Hf3TaCN3 (Pmm2)

This crystal was built from Hf3ZrCN3 (Pmm2; itself made from HfN by substitution) by replacing Zr by Ta.

The geometry is from PBEsol (our DFT code, 420 eV cutoff) under symmetry constraints. Values from the machine-learned potential PET-OMAD-S follow a separate relaxation.

Computing times, on virtual CPUs of a shared AMD EPYC server
Method | k-points | One run
PBEsol (our DFT code) | 12×9×6 | 1.8 min on 1 CPU
r2SCAN (our DFT code) | 12×9×6 | 2.7 min on 1 CPU
r2SCAN-L (VASP) | 12×9×6 | not given
HSE06 (our DFT code) | 10×7×5 | 2 min on 6 CPUs
HISS (our DFT code) | 10×7×5 | 2.3 min on 6 CPUs
PET-OMAD-S | n/a | under 1 s on 1 CPU
One run is the wall time to compute the 8-atom cell from scratch, at fixed geometry with those k-points, plus any analysis of its bands, orbitals and charges, which differs between methods.

The formation energy's elemental references include diamond-cubic C. The resistivity is only the part that phonons cause in a perfect, ordered crystal, by the Boltzmann equation with harmonic phonons and no thermal expansion. In tests, half of 74 compounds measured 1.1 to 2 times r2SCAN's value, or 1.2 to 2.1 times PBEsol's, in part from their defects. A quarter measured more, carbides often several times as much, and a few about a third less than was computed. Spin-orbit coupling is left out, and can matter with Hf or Ta: in tests with Ta, W, Re, Ir and Pt, leaving it out put the resistivity 4 to 36% low. The mean over directions is the inverse of the mean conductivity, and is near a polycrystal's value.

Property | Method and value
Formation energy (eV/atom) | PBEsol gives −1.536, PET-OMAD-S gives −1.593
Volume per atom (Å³) | PBEsol gives 11.33, PET-OMAD-S gives 11.32
Resistivity from phonons at 300 K (mean over directions), in μΩ cm | PBEsol gives 21.5
Bulk modulus (GPa) | PBEsol gives 290, PET-OMAD-S gives 269

It has no band gap in PBEsol, and the states at the Fermi level are mainly Hf d and Ta d. It has none in HSE06 or HISS either.

At 0 K, PBEsol finds no imaginary vibration in a supercell of 192 atoms, though r2SCAN in our DFT code finds an imaginary vibration in a supercell of 192 atoms, which may only come from too few k-points.

{"space_group": "Pmm2 (No. 25)", "abc_angstrom": [3.176, 4.49, 6.358], "angles": [90, 90, 90], "sites": [["C", "1c", 0.5, 0, 0.2536], ["N", "1b", 0, 0.5, 0.9969], ["N", "1c", 0.5, 0, 0.748], ["N", "1b", 0, 0.5, 0.5024], ["Ta", "1a", 0, 0, 0.4917], ["Hf", "1a", 0, 0, 0.006], ["Hf", "1d", 0.5, 0.5, 0.747], ["Hf", "1d", 0.5, 0.5, 0.2545]]}